Relaxed structures: InGa5As3Sb3

In InGa5As3Sb3, every Sb atom was replaced by P or Bi. Each began in the structure of InGa5As3Sb3, and the atoms and the lattice relaxed within its symmetry.

InGa5As3P3 (P3m1), relaxed in LDA (VASP):
{"group": "P3m1", "cell": {"a": 3.921, "c": 19.516}, "sites": [["As", "1a", 0, 0, 0.1989], ["As", "1a", 0, 0, 0.8724], ["As", "1c", "2/3", "1/3", 0.3882], ["Ga", "1a", 0, 0, 0.6705], ["Ga", "1a", 0, 0, 0.9972], ["Ga", "1c", "2/3", "1/3", 0.1557], ["Ga", "1c", "2/3", "1/3", 0.5121], ["Ga", "1c", "2/3", "1/3", 0.8292], ["In", "1a", 0, 0, 0.3319], ["P", "1a", 0, 0, 0.5499], ["P", "1c", "2/3", "1/3", 0.0353], ["P", "1c", "2/3", "1/3", 0.7089]]}

InGa5As3Bi3 (P3m1), held on the lattice of InGa5As3Sb3, relaxed in LDA (VASP):
{"group": "P3m1", "cell": {"a": 4.165, "c": 20.628}, "sites": [["As", "1a", 0, 0, 0.2047], ["As", "1a", 0, 0, 0.8773], ["As", "1c", "2/3", "1/3", 0.3735], ["Bi", "1a", 0, 0, 0.5387], ["Bi", "1c", "2/3", "1/3", 0.0432], ["Bi", "1c", "2/3", "1/3", 0.7153], ["Ga", "1a", 0, 0, 0.6666], ["Ga", "1a", 0, 0, 0.9943], ["Ga", "1c", "2/3", "1/3", 0.1723], ["Ga", "1c", "2/3", "1/3", 0.4895], ["Ga", "1c", "2/3", "1/3", 0.8448], ["In", "1a", 0, 0, 0.3301]]}
